Relaxed structures: TiAu2Zn2

One point defect at a time was put into TiAu2Zn2: Zn vacancy (14-fold site); Ti-on-Au antisite (next to 2 Au, 2 Ti and 8 Zn). The perfect cell has 30 atoms. Its lattice was held, and the atoms relaxed.

A neutral Zn vacancy (14-fold site) in TiAu2Zn2 (Cmcm), 30-atom cell, relaxed in r2SCAN:
29
Lattice="-4.2221 0 4.3174 8.4442 0 4.3174 -2.111 8.6952 -4.3174" pbc="T T T"
Zn -0.006 6.115 -1.101
Au 2.111 7.711 -1.079
Au -2.087 7.786 -1.045
Zn -4.215 8.103 0.665
Au 0 0.922 1.079
Zn -2.105 2.556 1.086
Zn 2.105 2.556 1.072
Au -4.265 4.463 1.083
Au 0 4.491 1.079
Au 4.265 4.463 1.075
Ti -2.162 6.122 1.086
Ti 2.162 6.122 1.073
Ti 6.333 6.215 1.079
Zn 0 7.873 1.079
Zn 4.215 8.103 1.494
Zn 2.144 0.726 3.15
Ti -4.202 2.487 3.237
Ti -0.02 2.487 3.239
Ti 4.222 2.601 3.238
Au -2.111 4.135 3.238
Au 2.069 4.216 3.222
Zn 4.222 6.06 3.238
Au 2.087 7.786 3.204
Zn 6.3 0.726 3.326
Au 6.376 4.216 3.255
Zn 0.006 6.115 3.259
Au 0.025 0.943 5.438
Au 4.198 0.943 5.355
Zn 2.111 2.572 5.397

A neutral Zn vacancy (14-fold site) in TiAu2Zn2 (Cmcm), 30-atom cell, relaxed in PBEsol:
29
Lattice="-4.2003 0 4.3107 8.4005 0 4.3107 -2.1001 8.5819 -4.3107" pbc="T T T"
Zn -0.01 6.037 -1.105
Au 2.1 7.619 -1.078
Au -2.087 7.7 -1.047
Zn -4.193 7.984 0.67
Au 0 0.902 1.078
Zn -2.094 2.533 1.09
Zn 2.094 2.533 1.065
Au -4.239 4.375 1.085
Au 0 4.41 1.078
Au 4.239 4.375 1.071
Ti -2.152 6.049 1.079
Ti 2.152 6.049 1.076
Ti 6.3 6.133 1.078
Zn 0 7.763 1.078
Zn 4.193 7.984 1.485
Zn 2.13 0.729 3.146
Ti -4.164 2.445 3.231
Ti -0.037 2.445 3.235
Ti 4.2 2.565 3.233
Au -2.1 4.131 3.233
Au 2.048 4.176 3.219
Au 6.352 4.176 3.247
Zn 4.2 5.961 3.233
Au 2.087 7.7 3.202
Zn 6.271 0.729 3.32
Zn 0.01 6.037 3.26
Au 4.174 0.92 5.343
Au 0.026 0.92 5.434
Zn 2.1 2.542 5.388

A neutral Ti-on-Au antisite (next to 2 Au, 2 Ti and 8 Zn) in TiAu2Zn2 (Cmcm), 30-atom cell, relaxed in r2SCAN:
30
Lattice="-4.2221 0 4.3174 8.4442 0 4.3174 -2.111 8.6952 -4.3174" pbc="T T T"
Zn -0.018 6.1 -1.081
Au -2.112 7.78 -1.139
Ti 2.111 7.786 -1.079
Zn 2.146 2.605 1.032
Ti -2.11 6.092 1.022
Zn 4.207 7.874 0.961
Au 0 1.012 1.079
Zn -2.146 2.605 1.127
Au 0 4.353 1.079
Ti 2.11 6.092 1.137
Ti 6.333 6.074 1.079
Zn 0 7.854 1.079
Au 4.238 4.419 1.171
Zn -4.207 7.874 1.198
Zn -2.111 0.742 3.238
Zn 2.004 0.915 3.246
Zn 6.44 0.915 3.23
Ti 4.222 2.538 3.238
Ti -4.075 2.633 3.199
Au 6.395 4.169 3.219
Au -2.111 4.528 3.238
Zn 0.018 6.1 3.239
Zn 4.222 6.156 3.238
Ti -0.147 2.633 3.277
Au 2.049 4.169 3.257
Au 2.112 7.78 3.298
Au 4.229 0.843 5.33
Au 4.206 4.419 5.305
Zn 2.111 2.522 5.397
Au -0.007 0.843 5.463

A neutral Ti-on-Au antisite (next to 2 Au, 2 Ti and 8 Zn) in TiAu2Zn2 (Cmcm), 30-atom cell, relaxed in PBEsol:
30
Lattice="-4.2003 0 4.3107 8.4005 0 4.3107 -2.1001 8.5819 -4.3107" pbc="T T T"
Zn -0.031 6.013 -1.071
Au -2.096 7.7 -1.13
Ti 2.1 7.667 -1.078
Zn 2.14 2.578 1.025
Ti -2.098 6.017 1.023
Zn 4.19 7.768 0.963
Au 0 0.992 1.078
Zn -2.14 2.578 1.13
Au 0 4.269 1.078
Ti 2.098 6.017 1.133
Ti 6.3 6.012 1.078
Zn 0 7.752 1.078
Au 4.222 4.35 1.157
Zn -4.19 7.768 1.192
Zn -2.1 0.734 3.233
Zn 2.016 0.906 3.24
Zn 6.384 0.906 3.226
Ti 4.2 2.512 3.233
Ti -4.063 2.587 3.19
Au 2.044 4.137 3.25
Au 6.356 4.137 3.216
Au -2.1 4.471 3.233
Zn 0.031 6.013 3.227
Zn 4.2 6.066 3.233
Ti -0.137 2.587 3.276
Au 2.096 7.7 3.285
Au 4.208 0.823 5.316
Au 4.178 4.35 5.309
Zn 2.1 2.496 5.388
Au -0.008 0.823 5.461
